Relaxed structures: YCu3Al2

One point defect at a time was put into YCu3Al2: Cu-on-Al antisite; Cu vacancy; N interstitial. The perfect cell has 36 atoms. Its lattice was held, and the atoms relaxed.

A neutral Cu-on-Al antisite in YCu3Al2 (P6/mmm), 36-atom cell, relaxed in r2SCAN:
{"group": "R32", "cell": {"a": 9.095, "c": 23.672}, "sites": [["Al", "3b", 0, 0, 0.5], ["Al", "6c", 0, 0, 0.1657], ["Al", "6c", 0, 0, 0.3332], ["Al", "9d", 0, 0.343, 0], ["Al", "9e", 0, 0.3343, 0.5], ["Cu", "3a", 0, 0, 0], ["Cu", "18f", 0.0003, 0.1677, 0.9173], ["Cu", "18f", 0.0008, 0.1663, 0.2494], ["Cu", "18f", 0.0013, 0.1668, 0.417], ["Y", "9d", 0, 0.6822, 0], ["Y", "9e", 0, 0.6683, 0.5]]}

A neutral Cu-on-Al antisite in YCu3Al2 (P6/mmm), 36-atom cell, relaxed in PBEsol:
{"group": "R32", "cell": {"a": 9.039, "c": 23.614}, "sites": [["Al", "3a", 0, 0, 0], ["Al", "6c", 0, 0, 0.1667], ["Al", "6c", 0, 0, 0.3342], ["Al", "9d", 0, 0.3347, 0], ["Al", "9e", 0, 0.3425, 0.5], ["Cu", "3b", 0, 0, 0.5], ["Cu", "18f", 0.0004, 0.1675, 0.4173], ["Cu", "18f", 0.0007, 0.1664, 0.7495], ["Cu", "18f", 0.0013, 0.1669, 0.917], ["Y", "9d", 0, 0.6685, 0], ["Y", "9e", 0, 0.6825, 0.5]]}

A neutral Cu vacancy in YCu3Al2 (P6/mmm), 36-atom cell, relaxed in r2SCAN:
{"group": "C2/m", "cell": {"a": 15.754, "b": 9.095, "c": 9.478, "beta": 123.64}, "sites": [["Al", "8j", 0.0806, 0.3351, 0.242], ["Al", "8j", 0.0832, 0.1672, 0.7496], ["Al", "8j", 0.2495, 0.3333, 0.7479], ["Cu", "2c", 0, 0, 0.5], ["Cu", "4e", 0.25, 0.25, 0], ["Cu", "4f", 0.25, 0.25, 0.5], ["Cu", "4i", 0.165, 0.5, 0.4933], ["Cu", "4i", 0.1716, 0, 0.0013], ["Cu", "8j", 0.0827, 0.2388, 0.0003], ["Cu", "8j", 0.0836, 0.2501, 0.499], ["Y", "4i", 0.0834, 0, 0.2509], ["Y", "4i", 0.0834, 0.5, 0.7458], ["Y", "4i", 0.2467, 0, 0.7449]]}

A neutral Cu vacancy in YCu3Al2 (P6/mmm), 36-atom cell, relaxed in PBEsol:
{"group": "C2/m", "cell": {"a": 15.655, "b": 9.039, "c": 9.444, "beta": 123.54}, "sites": [["Al", "8j", 0.0801, 0.163, 0.7402], ["Al", "8j", 0.0832, 0.3326, 0.2494], ["Al", "8j", 0.2495, 0.1668, 0.2479], ["Cu", "2b", 0, 0.5, 0], ["Cu", "4e", 0.25, 0.25, 0], ["Cu", "4f", 0.25, 0.25, 0.5], ["Cu", "4i", 0.1653, 0, 0.9937], ["Cu", "4i", 0.1722, 0.5, 0.501], ["Cu", "8j", 0.0827, 0.2619, 0.5003], ["Cu", "8j", 0.0834, 0.2495, 0.9983], ["Y", "4i", 0.0832, 0.5, 0.7503], ["Y", "4i", 0.0835, 0, 0.2456], ["Y", "4i", 0.246, 0.5, 0.2438]]}

A neutral N interstitial in YCu3Al2 (P6/mmm), 36-atom cell, relaxed in r2SCAN:
{"group": "C2/m", "cell": {"a": 15.754, "b": 9.095, "c": 9.478, "beta": 123.64}, "sites": [["Al", "4g", 0, 0.3359, 0], ["Al", "4h", 0, 0.1986, 0.5], ["Al", "8j", 0.1641, 0.1678, 0.9966], ["Al", "8j", 0.1709, 0.3383, 0.5014], ["Cu", "4i", 0.0863, 0, 0.7573], ["Cu", "4i", 0.0876, 0.5, 0.2497], ["Cu", "4i", 0.244, 0, 0.2448], ["Cu", "8j", 0.0001, 0.2598, 0.2486], ["Cu", "8j", 0.166, 0.2497, 0.249], ["Cu", "8j", 0.1686, 0.2596, 0.7542], ["N", "2c", 0, 0, 0.5], ["Y", "2a", 0, 0, 0], ["Y", "2d", 0, 0.5, 0.5], ["Y", "4i", 0.1546, 0, 0.5005], ["Y", "4i", 0.1688, 0.5, 0.0041]]}

A neutral N interstitial in YCu3Al2 (P6/mmm), 36-atom cell, relaxed in PBEsol:
{"group": "C2/m", "cell": {"a": 15.655, "b": 9.039, "c": 9.444, "beta": 123.54}, "sites": [["Al", "4g", 0, 0.1642, 0], ["Al", "4h", 0, 0.2998, 0.5], ["Al", "8j", 0.164, 0.3323, 0.9965], ["Al", "8j", 0.1711, 0.1617, 0.5014], ["Cu", "4i", 0.0859, 0.5, 0.7562], ["Cu", "4i", 0.0879, 0, 0.2497], ["Cu", "4i", 0.2438, 0.5, 0.2447], ["Cu", "8j", 0.0001, 0.2403, 0.2485], ["Cu", "8j", 0.166, 0.2503, 0.2489], ["Cu", "8j", 0.1686, 0.2405, 0.7543], ["N", "2d", 0, 0.5, 0.5], ["Y", "2b", 0, 0.5, 0], ["Y", "2c", 0, 0, 0.5], ["Y", "4i", 0.154, 0.5, 0.5002], ["Y", "4i", 0.169, 0, 0.0044]]}
